Relaxed structures: GaN

In GaN, one Ga atom in 18 was replaced by Mn, Zn or Cd. All runs used one cell of 36 atoms, in which the atoms and the lattice relaxed.

Mn substituting for Ga in GaN (P63mc), 1 in 18, spin-polarized, relaxed in PBEsol (Quantum ESPRESSO):
{"group": "R3m", "cell": {"a": 9.551, "c": 15.584}, "sites": [["Ga", "3a", 0, 0, 0.056], ["Ga", "3a", 0, 0, 0.3893], ["Ga", "9b", 0.2221, 0.1111, 0.5555], ["Ga", "9b", 0.2221, 0.1111, 0.2226], ["Ga", "9b", 0.2221, 0.4443, 0.5561], ["Ga", "18c", 0.0001, 0.3337, 0.3889], ["Mn", "3a", 0, 0, 0.7226], ["N", "3a", 0, 0, 0.2637], ["N", "3a", 0, 0, 0.5958], ["N", "3a", 0, 0, 0.9307], ["N", "9b", 0.2218, 0.4437, 0.4308], ["N", "9b", 0.222, 0.444, 0.0966], ["N", "9b", 0.2222, 0.4444, 0.7638], ["N", "18c", 0.0001, 0.3336, 0.9303]]}

Zn substituting for Ga in GaN (P63mc), 1 in 18, spin-polarized, relaxed in PBEsol (Quantum ESPRESSO):
{"group": "R3m", "cell": {"a": 9.546, "c": 15.607}, "sites": [["Ga", "3a", 0, 0, 0.0558], ["Ga", "3a", 0, 0, 0.3896], ["Ga", "9b", 0.2212, 0.1106, 0.5554], ["Ga", "9b", 0.222, 0.444, 0.5553], ["Ga", "9b", 0.2222, 0.4444, 0.8893], ["Ga", "18c", 0.0011, 0.3343, 0.3891], ["N", "3a", 0, 0, 0.264], ["N", "3a", 0, 0, 0.5933], ["N", "3a", 0, 0, 0.9307], ["N", "9b", 0.2193, 0.4387, 0.4319], ["N", "9b", 0.2218, 0.4435, 0.0965], ["N", "9b", 0.2222, 0.1111, 0.0973], ["N", "18c", 0.0001, 0.3336, 0.9306], ["Zn", "3a", 0, 0, 0.7212]]}

Cd substituting for Ga in GaN (P63mc), 1 in 18, spin-polarized, relaxed in PBEsol (Quantum ESPRESSO):
{"group": "R3m", "cell": {"a": 9.6, "c": 15.698}, "sites": [["Cd", "3a", 0, 0, 0.7207], ["Ga", "3a", 0, 0, 0.0561], ["Ga", "3a", 0, 0, 0.3899], ["Ga", "9b", 0.2207, 0.4415, 0.5576], ["Ga", "9b", 0.2216, 0.4432, 0.22], ["Ga", "9b", 0.2221, 0.1111, 0.2229], ["Ga", "18c", 0.0011, 0.3335, 0.0556], ["N", "3a", 0, 0, 0.2639], ["N", "3a", 0, 0, 0.583], ["N", "3a", 0, 0, 0.9304], ["N", "9b", 0.2109, 0.4218, 0.4358], ["N", "9b", 0.2214, 0.4429, 0.0953], ["N", "9b", 0.2221, 0.4443, 0.7639], ["N", "18c", 0.0004, 0.3349, 0.9311]]}
